Relaxed structures: Ba2Cd2BiAsF2

Biaxial strain was applied to Ba2Cd2BiAsF2 in the (001) plane. Positive strain is tensile. The atoms and the rest of the lattice relaxed, so that the only stress is the imposed one.

Ba2Cd2BiAsF2 (P4mm), relaxed in PBE:
{"group": "P4mm", "cell": {"a": 4.576, "c": 9.861}, "sites": [["As", "1b", 0.5, 0.5, 0.1869], ["Ba", "1a", 0, 0, 0.3448], ["Ba", "1b", 0.5, 0.5, 0.6342], ["Bi", "1a", 0, 0, 0.8176], ["Cd", "2c", 0, 0.5, 0.0151], ["F", "2c", 0, 0.5, 0.4931]]}

Ba2Cd2BiAsF2 (P4mm), -1% biaxial strain in the (001) plane, relaxed in PBE:
{"group": "P4mm", "cell": {"a": 4.53, "c": 9.974}, "sites": [["As", "1b", 0.5, 0.5, 0.1865], ["Ba", "1a", 0, 0, 0.3437], ["Ba", "1b", 0.5, 0.5, 0.635], ["Bi", "1a", 0, 0, 0.8184], ["Cd", "2c", 0, 0.5, 0.0152], ["F", "2c", 0, 0.5, 0.493]]}

Ba2Cd2BiAsF2 (P4mm), -0.5% biaxial strain in the (001) plane, relaxed in PBE:
{"group": "P4mm", "cell": {"a": 4.553, "c": 9.918}, "sites": [["As", "1b", 0.5, 0.5, 0.1867], ["Ba", "1a", 0, 0, 0.3442], ["Ba", "1b", 0.5, 0.5, 0.6346], ["Bi", "1a", 0, 0, 0.818], ["Cd", "2c", 0, 0.5, 0.0151], ["F", "2c", 0, 0.5, 0.493]]}

Ba2Cd2BiAsF2 (P4mm), +0.5% biaxial strain in the (001) plane, relaxed in PBE:
{"group": "P4mm", "cell": {"a": 4.599, "c": 9.804}, "sites": [["As", "1b", 0.5, 0.5, 0.1871], ["Ba", "1a", 0, 0, 0.3453], ["Ba", "1b", 0.5, 0.5, 0.6338], ["Bi", "1a", 0, 0, 0.8173], ["Cd", "2c", 0, 0.5, 0.015], ["F", "2c", 0, 0.5, 0.4932]]}

Ba2Cd2BiAsF2 (P4mm), +1% biaxial strain in the (001) plane, relaxed in PBE:
{"group": "P4mm", "cell": {"a": 4.622, "c": 9.746}, "sites": [["As", "1b", 0.5, 0.5, 0.1874], ["Ba", "1a", 0, 0, 0.3459], ["Ba", "1b", 0.5, 0.5, 0.6332], ["Bi", "1a", 0, 0, 0.8169], ["Cd", "2c", 0, 0.5, 0.015], ["F", "2c", 0, 0.5, 0.4933]]}

Ba2Cd2BiAsF2 (P4mm), +1% biaxial strain in the (001) plane, other dimensions held, relaxed in PBE:
{"group": "P4mm", "cell": {"a": 4.622, "c": 9.861}, "sites": [["As", "1b", 0.5, 0.5, 0.1862], ["Ba", "1a", 0, 0, 0.3459], ["Ba", "1b", 0.5, 0.5, 0.6328], ["Bi", "1a", 0, 0, 0.8185], ["Cd", "2c", 0, 0.5, 0.0151], ["F", "2c", 0, 0.5, 0.4932]]}
